Crystal record: K2TeBrCl5 (I4mm)

This crystal was modelled from K2TeBr6 (Fm-3m) by replacing 83.3% of the Br by Cl in an ordered pattern.

Method
We optimised the atoms and lattice with plane-wave HSE06 in our DFT code, keeping the symmetry. We then ran G0W0@r2SCAN (VASP) on the result. For comparison we relaxed it with r2SCAN (our DFT code).

Computing times, on virtual CPUs of a shared Intel Xeon server
Method | k-points | One run
HSE06 (our DFT code) | 4×4×4 | 12 min on 2 CPUs
HSE06 (VASP) | 2×2×2 | not given
r2SCAN (our DFT code) | 4×4×4 | 2.9 min on 1 CPU
DD-RSH-CAM (VASP) | 2×2×2 | not given
G0W0@r2SCAN (VASP) | 2×2×2 | not given
evGW0@r2SCAN (VASP) | 2×2×2 | not given
One run is the wall time to compute the 9-atom cell from scratch, at fixed geometry with those k-points, plus any analysis of its bands, orbitals and charges, which differs between methods. One run of DD-RSH-CAM (VASP) leaves out the run for its permittivity. Semilocal runs correct the energies, forces and stresses of HSE06 (VASP) for a coarse k-mesh, and a single run's time leaves them out.

A machine-learned potential finds that this structure, once disturbed, distorts and gains at least 17 meV per atom. The G0W0@r2SCAN gap is rough, as its basis and k-mesh aren't fully converged. Spin-orbit coupling is left out of the properties listed below, though the crystal holds Te. The formation energy's elemental references include the Br2 molecule.

Structure
The crystal is tetragonal, I4mm (No. 107), with a = 7.336 Å, c = 10.547 Å. Its sites are K 4b (0, 1/2, 0.2654); Cl 8c (0.256, 0.256, 0.4966), 2a (0, 0, 0.2402); Br 2a (0, 0, 0.7441); Te 2a (0, 0, 0.9988). Te has 1 Br at 2.69 and 5 Cl at 2.53 to 2.55 Å.

Stability
At 0 K, PBEsol in our DFT code finds it unstable, with imaginary vibration at the zone centre (down to 49i cm⁻¹).

Properties
Property | HSE06 | G0W0@r2SCAN | r2SCAN
Band gap (eV) | 3.15 | 4.26 | 2.54
Formation energy (eV/atom) | −1.263 | n/a | −1.407
Volume per atom (Å³) | 31.53 | n/a | 30.26
Harmonic-mean electron mass (m_e) | n/a | n/a | 0.536
Harmonic-mean hole mass (m_e) | n/a | n/a | 1.65

In HSE06 the gap is indirect; the valence edge is mainly Cl p and Te s; the conduction edge is mainly Te p and Cl p. The self-consistent evGW0@r2SCAN in the program VASP gives a band gap of 4.41 eV. Local-orbital LDA in the program CP2K disagrees on the volume per atom, giving 27.15 Å³.